Computed properties of CdInScO4 (R3m)

CdInScO4 was modelled from CdInAlO4 (R3m; itself made from InGaZnO4 by substitution) by replacing Al by Sc.

Method
Structure relaxed by PBEsol in the program VASP. Also run on that structure: r2SCAN (VASP) and all-electron PBE (FLEUR). Relaxed separately: the machine-learned potential SevenNet-l3i5.

Computing times, on virtual CPUs of a shared server
Method | k-points | One run
PBEsol (VASP) | 9×9×9 | not given
PBE (FLEUR) | 9×9×9 | 11 min on 8 CPUs
r2SCAN (VASP) | 9×9×9 | not given
SevenNet-l3i5 | n/a | under 1 s on 1 CPU
One run is the wall time to compute the 7-atom cell from scratch, at fixed geometry with those k-points, plus any analysis of its bands, orbitals and charges, which differs between methods.

In PBEsol, the valence edge lies off the points of symmetry and was only roughly located, which at times puts the hole mass 10% or more off.

Structure
Trigonal, R3m (No. 160, hexagonal axes), with a = 3.455 Å, c = 27.856 Å
O 3a (0, 0, 0.6978), 3a (0, 0, 0.2919), 3a (0, 0, 0.8840), 3a (0, 0, 0.1409)
Sc 3a (0, 0, 0.2156)
Cd 3a (0, 0, 0.7757)
In 3a (0, 0, 0.9941)

Sc has 5 O at 2.00 to 2.13 Å; Cd has 4 O at 2.17 to 2.18 Å; In has 6 O at 2.23 to 2.25 Å.

Properties
Property | Method and value
Band gap (eV) | PBEsol gives 1.23, r2SCAN gives 1.71, PBE gives 1.33
Formation energy (eV/atom) | PBEsol gives −2.135, SevenNet-l3i5 gives −2.059
Volume per atom (Å³) | PBEsol gives 13.71, SevenNet-l3i5 gives 14.23
Bulk modulus (GPa) | SevenNet-l3i5 gives 132
Harmonic-mean electron mass (m_e) | PBEsol gives 0.236
Harmonic-mean hole mass (m_e) | PBEsol gives 2.12

In PBEsol the gap is nearly direct; the valence edge is mainly O p.

Stability
At 0 K, SevenNet-l3i5 finds no imaginary vibration at the zone centre.